Relaxed structures: GeTe

In GeTe, one Ge atom in 16 was replaced by Al or Ga. All runs used one cell of 32 atoms, in which the atoms and the lattice relaxed.

Al substituting for Ge in GeTe (R3m), 1 in 16, relaxed in PBEsol (GPAW):
{"group": "R3m", "cell": {"a": 16.576, "c": 10.395}, "sites": [["Al", "3a", 0, 0, 0.9945], ["Ge", "9b", 0.0834, 0.1667, 0.6673], ["Ge", "9b", 0.1661, 0.083, 0.3321], ["Ge", "9b", 0.1671, 0.3342, 0.3331], ["Ge", "18c", 0.0002, 0.2501, 0.9999], ["Te", "3a", 0, 0, 0.4791], ["Te", "9b", 0.0823, 0.1647, 0.1432], ["Te", "9b", 0.1632, 0.0816, 0.8173], ["Te", "9b", 0.1668, 0.3336, 0.8127], ["Te", "18c", 0.0003, 0.2498, 0.479]]}

Ga substituting for Ge in GeTe (R3m), 1 in 16, relaxed in PBEsol (GPAW):
{"group": "R3m", "cell": {"a": 16.568, "c": 10.433}, "sites": [["Ga", "3a", 0, 0, 0.9964], ["Ge", "9b", 0.0001, 0.5, 0.9979], ["Ge", "9b", 0.083, 0.1659, 0.6678], ["Ge", "9b", 0.1667, 0.0833, 0.3328], ["Ge", "18c", 0.0009, 0.2503, 0.001], ["Te", "3a", 0, 0, 0.4788], ["Te", "9b", 0.0001, 0.5001, 0.479], ["Te", "9b", 0.0837, 0.1675, 0.1462], ["Te", "9b", 0.1659, 0.0829, 0.8138], ["Te", "18c", 0.0006, 0.25, 0.4784]]}
